Relaxed structures: AuCrSe2

In AuCrSe2, every Se atom was replaced by S or Te. Each began in the structure of AuCrSe2, and the atoms and the lattice relaxed within its symmetry.

AuCrS2 (P-3m1), held on the lattice of AuCrSe2, spin-polarized, relaxed in PBE (VASP):
{"group": "P-3m1", "cell": {"a": 3.919, "c": 6.003}, "sites": [["Au", "1a", 0, 0, 0], ["Cr", "1b", 0, 0, 0.5], ["S", "2d", "1/3", "2/3", 0.2983]]}
